Relaxed structures: ReSTe

In ReSTe, one Re atom in 8 was replaced by Co, Ru or Pt. All runs used one cell of 24 atoms, in which the atoms and the lattice relaxed.

ReSTe (I-4m2), relaxed in r2SCAN:
{"group": "I-4m2", "cell": {"a": 7.167, "c": 10.131}, "sites": [["Re", "8i", 0, 0.1946, 0.9026], ["S", "8i", 0, 0.2569, 0.1284], ["Te", "8i", 0, 0.2554, 0.6278]]}

ReSTe (I-4m2), relaxed in r2SCAN+rVV10:
{"group": "I-4m2", "cell": {"a": 7.127, "c": 10.074}, "sites": [["Re", "8i", 0, 0.1949, 0.9024], ["S", "8i", 0, 0.2589, 0.1294], ["Te", "8i", 0, 0.2542, 0.6272]]}

Co substituting for Re in ReSTe (I-4m2), 1 in 8, spin-polarized, relaxed in r2SCAN:
24
Lattice="0 -5.0139 -5.0139 0.0565 -5.1423 5.1423 -10.0897 0.0563 -0.0563" pbc="T T T"
Re -0.963 -4.038 -4.038
Te -3.74 -3.768 -3.776
Te -8.786 -6.317 -1.266
S -6.366 -3.707 -1.307
Te -1.28 -3.749 -1.264
Te -3.74 -1.238 -1.246
S -3.736 -6.271 -1.115
Re -4.066 -3.944 -1.07
Re -5.986 -5.985 -0.96
Re -0.963 -0.976 -0.976
Re -9.083 -0.938 0.938
Re -5.986 -4.054 0.971
Co -4.073 -6.155 1.141
S -6.298 -6.336 1.322
S -3.736 -3.899 1.257
Te -8.786 -3.748 1.303
Te -6.298 -1.282 1.282
S -1.277 -1.307 1.307
S -8.707 -8.804 1.367
Te -1.342 -6.428 1.414
S -8.707 -6.381 3.79
Te -6.258 -3.761 3.761
S -1.235 -3.835 3.835
Re -9.042 -4.094 4.094

Co substituting for Re in ReSTe (I-4m2), 1 in 8, spin-polarized, relaxed in PBEsol (doubtful):
24
Lattice="0 -4.9602 -4.9602 0.018 -5.0974 5.0974 -9.8948 0.0191 -0.0191" pbc="T T T"
S -6.294 -3.702 -1.258
Te -1.243 -3.704 -1.256
Te -8.638 -6.283 -1.212
S -3.622 -6.218 -1.021
Re -3.998 -3.912 -1.048
Re -5.879 -5.967 -0.895
Re -5.879 -4.065 1.007
Re -8.909 -0.962 0.962
Re -0.947 -9.071 1.093
Co -4.039 -6.153 1.193
S -3.622 -3.939 1.258
Te -8.638 -3.748 1.323
Te -6.139 -1.301 1.301
S -1.3 -1.293 1.293
Te -3.695 -8.77 1.365
S -8.557 -8.736 1.409
S -6.224 -6.334 1.374
Te -1.343 -6.333 1.373
S -8.557 -6.369 3.776
Te -3.695 -6.326 3.81
Te -6.136 -3.772 3.772
S -1.273 -3.773 3.773
Re -0.947 -6.054 4.11
Re -8.892 -4.088 4.088

Co substituting for Re in ReSTe (I-4m2), 1 in 8, spin-polarized, relaxed in r2SCAN+rVV10:
24
Lattice="0 -4.9863 -4.9863 0.0523 -5.1052 5.1052 -10.0276 0.0521 -0.0521" pbc="T T T"
Re -0.962 -4.012 -4.015
Te -3.727 -3.746 -3.761
Te -8.739 -6.275 -1.253
S -6.338 -3.679 -1.307
Te -1.266 -3.734 -1.252
Te -3.727 -1.225 -1.24
S -3.702 -6.249 -1.122
Re -4.038 -3.925 -1.062
Re -5.952 -5.955 -0.956
Re -0.962 -0.971 -0.974
Re -9.027 -0.937 0.937
Re -5.952 -4.03 0.969
Co -4.043 -6.115 1.128
S -6.265 -6.311 1.324
S -3.702 -3.865 1.263
Te -8.739 -3.733 1.288
Te -6.254 -1.27 1.27
S -1.283 -1.308 1.308
S -8.649 -8.74 1.364
Te -1.333 -6.373 1.387
Te -6.217 -3.747 3.747
S -8.649 -6.35 3.753
S -1.243 -3.794 3.794
Re -8.989 -4.066 4.066

Ru substituting for Re in ReSTe (I-4m2), 1 in 8, spin-polarized, relaxed in r2SCAN:
24
Lattice="0 -5.0587 -5.0587 0.0541 -5.066 5.066 -10.1862 0.0537 -0.0537" pbc="T T T"
Re -0.985 -4.084 -4.063
S -6.361 -3.698 -1.361
Te -8.874 -6.31 -1.331
S -3.803 -6.331 -1.327
Te -1.301 -3.782 -1.277
Re -6.1 -5.991 -1.044
Re -4.085 -4.069 -0.989
Re -0.985 -0.995 -0.975
Re -6.1 -4.015 0.933
Re -9.194 -0.937 0.937
Ru -3.931 -6.077 1.018
S -6.304 -6.297 1.238
Te -6.407 -1.241 1.241
S -8.829 -8.774 1.262
Te -3.708 -8.805 1.285
Te -1.259 -6.368 1.31
Te -8.874 -3.727 1.252
S -3.803 -3.732 1.272
S -1.295 -1.313 1.313
S -8.829 -6.321 3.716
Te -3.708 -6.344 3.746
Te -6.376 -3.721 3.721
S -1.26 -3.774 3.774
Re -9.16 -4.035 4.035

Ru substituting for Re in ReSTe (I-4m2), 1 in 8, spin-polarized, relaxed in r2SCAN+rVV10:
24
Lattice="0 -5.0299 -5.0299 0.0515 -5.0359 5.0359 -10.1236 0.0511 -0.0511" pbc="T T T"
Re -0.981 -4.058 -4.04
S -6.333 -3.67 -1.36
Te -8.826 -6.269 -1.316
S -3.768 -6.305 -1.331
Te -1.287 -3.766 -1.264
Re -6.062 -5.962 -1.036
Re -4.059 -4.045 -0.984
Re -0.981 -0.99 -0.972
Re -6.062 -3.994 0.932
Re -9.136 -0.935 0.935
Ru -3.912 -6.042 1.012
S -6.278 -6.274 1.244
Te -8.826 -3.714 1.239
Te -6.361 -1.232 1.232
Te -3.697 -8.761 1.27
S -8.766 -8.715 1.265
Te -1.25 -6.323 1.293
S -3.768 -3.699 1.275
S -1.297 -1.315 1.315
S -8.766 -6.295 3.685
Te -3.697 -6.3 3.731
Te -6.331 -3.709 3.709
S -1.265 -3.741 3.741
Re -9.103 -4.011 4.011

Pt substituting for Re in ReSTe (I-4m2), 1 in 8, relaxed in r2SCAN:
24
Lattice="0 -5.0072 -5.0072 0.2757 -5.2285 5.2285 -10.3182 0.2757 -0.2757" pbc="T T T"
Re -0.95 -4.076 -3.997
Te -3.723 -3.767 -3.809
S -6.465 -3.477 -1.531
Te -8.911 -6.155 -1.446
Re -6.174 -5.763 -1.182
Te -1.346 -3.791 -1.216
Te -3.723 -1.199 -1.24
S -3.878 -6.2 -1.077
Re -4.2 -3.899 -1.108
Re -0.95 -1.01 -0.931
Re -9.278 -0.738 0.738
Re -6.174 -3.825 0.756
S -6.072 -6.131 1.124
Te -8.911 -3.562 1.148
Te -6.469 -1.062 1.062
S -8.694 -8.686 1.249
S -3.878 -3.93 1.193
Pt -3.627 -6.343 1.336
S -1.239 -1.358 1.358
Te -0.973 -6.53 1.522
Te -6.327 -3.58 3.58
S -8.694 -6.256 3.679
Re -9.081 -3.968 3.968
S -1.047 -3.963 3.963

Pt substituting for Re in ReSTe (I-4m2), 1 in 8, relaxed in PBEsol:
24
Lattice="0 -4.9505 -4.9505 0.2888 -5.1767 5.1767 -10.2248 0.2884 -0.2884" pbc="T T T"
Re -0.939 -4.028 -3.944
Te -3.689 -3.736 -3.784
S -6.414 -3.413 -1.538
Te -8.835 -6.068 -1.434
Re -6.121 -5.695 -1.179
Te -1.333 -3.759 -1.192
Te -3.689 -1.166 -1.215
S -3.837 -6.137 -1.072
Re -4.155 -3.843 -1.108
Re -0.939 -1.006 -0.923
Re -6.121 -3.772 0.744
Re -9.187 -0.721 0.721
Te -6.406 -1.031 1.031
S -6.004 -6.068 1.117
Te -8.835 -3.516 1.118
S -8.581 -8.564 1.244
S -3.837 -3.878 1.186
Pt -3.585 -6.268 1.317
S -1.236 -1.361 1.361
Te -0.935 -6.453 1.502
Te -6.252 -3.538 3.538
S -8.581 -6.194 3.614
Re -8.978 -3.911 3.911
S -1.033 -3.913 3.913

Pt substituting for Re in ReSTe (I-4m2), 1 in 8, relaxed in r2SCAN+rVV10:
24
Lattice="0 -4.9771 -4.9771 0.2692 -5.1916 5.1916 -10.2544 0.269 -0.269" pbc="T T T"
Re -0.946 -4.048 -3.972
Te -3.71 -3.754 -3.794
S -6.436 -3.448 -1.529
Te -8.865 -6.113 -1.429
Re -6.139 -5.733 -1.174
Te -1.333 -3.774 -1.203
Te -3.71 -1.184 -1.223
S -3.844 -6.176 -1.083
Re -4.172 -3.875 -1.102
Re -0.946 -1.005 -0.929
Re -9.221 -0.739 0.739
Re -6.139 -3.803 0.756
S -6.046 -6.108 1.131
Te -8.865 -3.548 1.136
Te -6.425 -1.053 1.053
S -3.844 -3.894 1.199
S -8.635 -8.622 1.25
Pt -3.609 -6.303 1.326
S -1.243 -1.359 1.359
Te -0.964 -6.475 1.498
S -8.635 -6.227 3.645
Te -6.281 -3.57 3.57
Re -9.027 -3.941 3.941
S -1.057 -3.922 3.922
